Relaxed structures: BeZnSTe

Biaxial strain was applied to BeZnSTe in the (001) plane. Positive strain is tensile. Indices refer to the conventional cell of the ordered crystal (Cm). The atoms and the rest of the lattice relaxed, so that the only stress is the imposed one.

BeZnSTe (Cm), relaxed in r2SCAN (VASP):
{"group": "Cm", "cell": {"a": 12.692, "b": 3.902, "c": 6.828, "beta": 99.95}, "sites": [["Be", "2a", 0.2348, 0, 0.7149], ["Be", "2a", 0.4944, 0, 0.5269], ["S", "2a", 0.0624, 0, 0.6596], ["S", "2a", 0.3246, 0, 0.4725], ["Te", "2a", 0.0607, 0.5, 0.2106], ["Te", "2a", 0.2988, 0.5, 0.9134], ["Zn", "2a", 0.0063, 0, 0.9666], ["Zn", "2a", 0.2679, 0.5, 0.2856]]}

BeZnSTe (Cm), -1.6% biaxial strain in the (001) plane, relaxed in r2SCAN (VASP):
{"group": "Cm", "cell": {"a": 12.49, "b": 3.84, "c": 6.899, "beta": 99.22}, "sites": [["Be", "2a", 0.2352, 0, 0.715], ["Be", "2a", 0.4949, 0, 0.5271], ["S", "2a", 0.0622, 0, 0.6592], ["S", "2a", 0.3242, 0, 0.4733], ["Te", "2a", 0.0598, 0.5, 0.2107], ["Te", "2a", 0.2981, 0.5, 0.9144], ["Zn", "2a", 0.0071, 0, 0.9651], ["Zn", "2a", 0.2685, 0.5, 0.2851]]}

BeZnSTe (Cm), -1.6% biaxial strain in the (001) plane, relaxed in PBEsol (GPAW):
{"group": "Cm", "cell": {"a": 12.398, "b": 3.808, "c": 6.844, "beta": 99.19}, "sites": [["Be", "2a", 0.2353, 0, 0.7151], ["Be", "2a", 0.4952, 0, 0.528], ["S", "2a", 0.0622, 0, 0.6583], ["S", "2a", 0.324, 0, 0.4731], ["Te", "2a", 0.0595, 0.5, 0.211], ["Te", "2a", 0.2981, 0.5, 0.9148], ["Zn", "2a", 0.0075, 0, 0.9649], ["Zn", "2a", 0.2684, 0.5, 0.2849]]}

BeZnSTe (Cm), -0.8% biaxial strain in the (001) plane, relaxed in r2SCAN (VASP):
{"group": "Cm", "cell": {"a": 12.591, "b": 3.871, "c": 6.863, "beta": 99.58}, "sites": [["Be", "2a", 0.235, 0, 0.7149], ["Be", "2a", 0.4946, 0, 0.527], ["S", "2a", 0.0623, 0, 0.6594], ["S", "2a", 0.3244, 0, 0.4728], ["Te", "2a", 0.0603, 0.5, 0.2107], ["Te", "2a", 0.2985, 0.5, 0.9138], ["Zn", "2a", 0.0067, 0, 0.966], ["Zn", "2a", 0.2682, 0.5, 0.2854]]}

BeZnSTe (Cm), -0.8% biaxial strain in the (001) plane, relaxed in PBEsol (GPAW):
{"group": "Cm", "cell": {"a": 12.499, "b": 3.839, "c": 6.806, "beta": 99.55}, "sites": [["Be", "2a", 0.235, 0, 0.715], ["Be", "2a", 0.495, 0, 0.528], ["S", "2a", 0.0622, 0, 0.6583], ["S", "2a", 0.3242, 0, 0.4728], ["Te", "2a", 0.0601, 0.5, 0.2108], ["Te", "2a", 0.2984, 0.5, 0.9142], ["Zn", "2a", 0.0069, 0, 0.9655], ["Zn", "2a", 0.2682, 0.5, 0.2854]]}

BeZnSTe (Cm), +0.8% biaxial strain in the (001) plane, relaxed in r2SCAN (VASP):
{"group": "Cm", "cell": {"a": 12.794, "b": 3.934, "c": 6.793, "beta": 100.33}, "sites": [["Be", "2a", 0.2347, 0, 0.715], ["Be", "2a", 0.4942, 0, 0.5266], ["S", "2a", 0.0624, 0, 0.6596], ["S", "2a", 0.3248, 0, 0.4722], ["Te", "2a", 0.0612, 0.5, 0.2104], ["Te", "2a", 0.2991, 0.5, 0.913], ["Zn", "2a", 0.006, 0, 0.9671], ["Zn", "2a", 0.2677, 0.5, 0.2861]]}

BeZnSTe (Cm), +0.8% biaxial strain in the (001) plane, relaxed in PBEsol (GPAW):
{"group": "Cm", "cell": {"a": 12.7, "b": 3.901, "c": 6.733, "beta": 100.33}, "sites": [["Be", "2a", 0.2346, 0, 0.7147], ["Be", "2a", 0.4947, 0, 0.5279], ["S", "2a", 0.0623, 0, 0.6585], ["S", "2a", 0.3247, 0, 0.4721], ["Te", "2a", 0.0611, 0.5, 0.2105], ["Te", "2a", 0.299, 0.5, 0.9131], ["Zn", "2a", 0.0059, 0, 0.9668], ["Zn", "2a", 0.2677, 0.5, 0.2864]]}

BeZnSTe (Cm), +1.6% biaxial strain in the (001) plane, relaxed in r2SCAN (VASP):
{"group": "Cm", "cell": {"a": 12.896, "b": 3.965, "c": 6.758, "beta": 100.71}, "sites": [["Be", "2a", 0.2346, 0, 0.7151], ["Be", "2a", 0.4941, 0, 0.5262], ["S", "2a", 0.0625, 0, 0.6596], ["S", "2a", 0.3251, 0, 0.472], ["Te", "2a", 0.0616, 0.5, 0.21], ["Te", "2a", 0.2993, 0.5, 0.9127], ["Zn", "2a", 0.0054, 0, 0.9674], ["Zn", "2a", 0.2675, 0.5, 0.287]]}

BeZnSTe (Cm), +1.6% biaxial strain in the (001) plane, relaxed in PBEsol (GPAW):
{"group": "Cm", "cell": {"a": 12.801, "b": 3.932, "c": 6.697, "beta": 100.75}, "sites": [["Be", "2a", 0.2345, 0, 0.7146], ["Be", "2a", 0.4945, 0, 0.5279], ["S", "2a", 0.0623, 0, 0.6585], ["S", "2a", 0.3249, 0, 0.4718], ["Te", "2a", 0.0615, 0.5, 0.2104], ["Te", "2a", 0.2993, 0.5, 0.9125], ["Zn", "2a", 0.0055, 0, 0.9674], ["Zn", "2a", 0.2675, 0.5, 0.2869]]}

BeZnSTe (Cm), +1.6% biaxial strain in the (001) plane, other dimensions held, relaxed in r2SCAN (VASP):
{"group": "Cm", "cell": {"a": 12.896, "b": 3.965, "c": 6.831, "beta": 100.1}, "sites": [["Be", "2a", 0.2348, 0, 0.7152], ["Be", "2a", 0.494, 0, 0.5261], ["S", "2a", 0.0626, 0, 0.6605], ["S", "2a", 0.3247, 0, 0.4716], ["Te", "2a", 0.0614, 0.5, 0.2101], ["Te", "2a", 0.2994, 0.5, 0.9126], ["Zn", "2a", 0.0057, 0, 0.9681], ["Zn", "2a", 0.2673, 0.5, 0.2857]]}

BeZnSTe (Cm), +1.6% biaxial strain in the (001) plane, other dimensions held, relaxed in PBEsol (GPAW):
{"group": "Cm", "cell": {"a": 12.801, "b": 3.932, "c": 6.772, "beta": 100.09}, "sites": [["Be", "2a", 0.2348, 0, 0.715], ["Be", "2a", 0.4945, 0, 0.5274], ["S", "2a", 0.0625, 0, 0.6593], ["S", "2a", 0.3246, 0, 0.4714], ["Te", "2a", 0.0613, 0.5, 0.2101], ["Te", "2a", 0.2993, 0.5, 0.9128], ["Zn", "2a", 0.0057, 0, 0.9678], ["Zn", "2a", 0.2673, 0.5, 0.2861]]}
